Relaxed structures: Sr3Cu2Fe2As4

One point defect at a time was put into Sr3Cu2Fe2As4: Cu vacancy; Fe-on-Cu antisite. The perfect cell has 33 atoms. Its lattice was held, and the atoms relaxed.

A neutral Cu vacancy in Sr3Cu2Fe2As4 (P-3m1), 33-atom cell, spin-polarized, relaxed in r2SCAN:
{"group": "P31m", "cell": {"a": 7.209, "c": 16.063}, "sites": [["As", "1a", 0, 0, 0.1348], ["As", "1a", 0, 0, 0.6032], ["As", "2b", "1/3", "2/3", 0.1343], ["As", "2b", "1/3", "2/3", 0.6049], ["As", "3c", 0, 0.3337, 0.3973], ["As", "3c", 0, 0.339, 0.8646], ["Cu", "2b", "1/3", "2/3", 0.8636], ["Cu", "3c", 0, 0.3343, 0.1348], ["Fe", "1a", 0, 0, 0.4516], ["Fe", "2b", "1/3", "2/3", 0.4529], ["Fe", "3c", 0, 0.3349, 0.5495], ["Sr", "3c", 0, 0.6666, 0.2722], ["Sr", "3c", 0, 0.6738, 0.9949], ["Sr", "3c", 0, 0.6744, 0.7331]]}

A neutral Cu vacancy in Sr3Cu2Fe2As4 (P-3m1), 33-atom cell, spin-polarized, relaxed in PBEsol:
{"group": "P31m", "cell": {"a": 7.066, "c": 15.732}, "sites": [["As", "1a", 0, 0, 0.1371], ["As", "1a", 0, 0, 0.5958], ["As", "2b", "1/3", "2/3", 0.1367], ["As", "2b", "1/3", "2/3", 0.5975], ["As", "3c", 0, 0.3324, 0.862], ["As", "3c", 0, 0.3336, 0.4049], ["Cu", "2b", "1/3", "2/3", 0.8597], ["Cu", "3c", 0, 0.3339, 0.1386], ["Fe", "1a", 0, 0, 0.4517], ["Fe", "2b", "1/3", "2/3", 0.4528], ["Fe", "3c", 0, 0.3343, 0.5492], ["Sr", "3c", 0, 0.6667, 0.2778], ["Sr", "3c", 0, 0.672, 0.9949], ["Sr", "3c", 0, 0.6727, 0.7268]]}

A neutral Fe-on-Cu antisite in Sr3Cu2Fe2As4 (P-3m1), 33-atom cell, spin-polarized, relaxed in r2SCAN:
{"group": "P31m", "cell": {"a": 7.209, "c": 16.063}, "sites": [["As", "1a", 0, 0, 0.1371], ["As", "1a", 0, 0, 0.6024], ["As", "2b", "1/3", "2/3", 0.1357], ["As", "2b", "1/3", "2/3", 0.6028], ["As", "3c", 0, 0.3332, 0.8648], ["As", "3c", 0, 0.3334, 0.3961], ["Cu", "2b", "1/3", "2/3", 0.8628], ["Cu", "3c", 0, 0.3332, 0.1384], ["Fe", "1a", 0, 0, 0.4507], ["Fe", "1a", 0, 0, 0.8631], ["Fe", "2b", "1/3", "2/3", 0.4509], ["Fe", "3c", 0, 0.3332, 0.5477], ["Sr", "3c", 0, 0.6654, 0.7221], ["Sr", "3c", 0, 0.6657, 0.0039], ["Sr", "3c", 0, 0.6667, 0.2745]]}

A neutral Fe-on-Cu antisite in Sr3Cu2Fe2As4 (P-3m1), 33-atom cell, spin-polarized, relaxed in PBEsol:
{"group": "P31m", "cell": {"a": 7.066, "c": 15.732}, "sites": [["As", "1a", 0, 0, 0.14], ["As", "1a", 0, 0, 0.5937], ["As", "2b", "1/3", "2/3", 0.1378], ["As", "2b", "1/3", "2/3", 0.5953], ["As", "3c", 0, 0.3304, 0.8623], ["As", "3c", 0, 0.3331, 0.4041], ["Cu", "2b", "1/3", "2/3", 0.8597], ["Cu", "3c", 0, 0.3335, 0.1413], ["Fe", "1a", 0, 0, 0.4502], ["Fe", "1a", 0, 0, 0.8598], ["Fe", "2b", "1/3", "2/3", 0.4511], ["Fe", "3c", 0, 0.3336, 0.5481], ["Sr", "3c", 0, 0.6665, 0.2787], ["Sr", "3c", 0, 0.6679, 0.7196], ["Sr", "3c", 0, 0.6686, 0.002]]}
